Relaxed structures: BaCa3Al8

One point defect at a time was put into BaCa3Al8: Ca-on-Al antisite (site 2 of 4); Ca vacancy (next to 12 Al and 4 Ca). The perfect cell has 36 atoms. Its lattice was held, and the atoms relaxed.

A neutral Ca-on-Al antisite (site 2 of 4) in BaCa3Al8 (P3m1), 36-atom cell, relaxed in r2SCAN:
{"group": "P31m", "cell": {"a": 10.009, "c": 9.306}, "sites": [["Al", "1a", 0, 0, 0.4381], ["Al", "2b", "1/3", "2/3", 0.4383], ["Al", "2b", "1/3", "2/3", 0.9345], ["Al", "3c", 0, 0.1776, 0.2048], ["Al", "3c", 0, 0.8242, 0.6657], ["Al", "6d", 0.1639, 0.4982, 0.1933], ["Al", "6d", 0.1656, 0.6672, 0.6759], ["Ba", "3c", 0, 0.6687, 0.0026], ["Ca", "1a", 0, 0, 0.9349], ["Ca", "3c", 0, 0.3334, 0.5021], ["Ca", "3c", 0, 0.3474, 0.8628], ["Ca", "3c", 0, 0.6662, 0.3675]]}

A neutral Ca-on-Al antisite (site 2 of 4) in BaCa3Al8 (P3m1), 36-atom cell, relaxed in PBEsol:
{"group": "P31m", "cell": {"a": 9.937, "c": 9.236}, "sites": [["Al", "1a", 0, 0, 0.438], ["Al", "2b", "1/3", "2/3", 0.438], ["Al", "2b", "1/3", "2/3", 0.935], ["Al", "3c", 0, 0.1762, 0.2038], ["Al", "3c", 0, 0.8244, 0.6662], ["Al", "6d", 0.1634, 0.4975, 0.1925], ["Al", "6d", 0.1648, 0.667, 0.6769], ["Ba", "3c", 0, 0.6681, 0.003], ["Ca", "1a", 0, 0, 0.9342], ["Ca", "3c", 0, 0.3334, 0.502], ["Ca", "3c", 0, 0.3466, 0.8631], ["Ca", "3c", 0, 0.6661, 0.3672]]}

A neutral Ca vacancy (next to 12 Al and 4 Ca) in BaCa3Al8 (P3m1), 36-atom cell, relaxed in r2SCAN:
{"group": "P31m", "cell": {"a": 10.009, "c": 9.306}, "sites": [["Al", "3c", 0, 0.4951, 0.6771], ["Al", "3c", 0, 0.6618, 0.4412], ["Al", "3c", 0, 0.6679, 0.9312], ["Al", "3c", 0, 0.8375, 0.1892], ["Al", "6d", 0.1673, 0.3368, 0.6775], ["Al", "6d", 0.1698, 0.6659, 0.1961], ["Ba", "3c", 0, 0.3324, 0.0001], ["Ca", "1a", 0, 0, 0.83], ["Ca", "2b", "1/3", "2/3", 0.5012], ["Ca", "2b", "1/3", "2/3", 0.868], ["Ca", "3c", 0, 0.319, 0.3743]]}

A neutral Ca vacancy (next to 12 Al and 4 Ca) in BaCa3Al8 (P3m1), 36-atom cell, relaxed in PBEsol:
{"group": "P31m", "cell": {"a": 9.937, "c": 9.236}, "sites": [["Al", "3c", 0, 0.495, 0.6779], ["Al", "3c", 0, 0.6622, 0.4404], ["Al", "3c", 0, 0.6677, 0.9326], ["Al", "3c", 0, 0.8378, 0.1889], ["Al", "6d", 0.1664, 0.3364, 0.6782], ["Al", "6d", 0.1698, 0.6657, 0.1948], ["Ba", "3c", 0, 0.3322, 0.0003], ["Ca", "1a", 0, 0, 0.8323], ["Ca", "2b", "1/3", "2/3", 0.5007], ["Ca", "2b", "1/3", "2/3", 0.8681], ["Ca", "3c", 0, 0.3194, 0.3738]]}
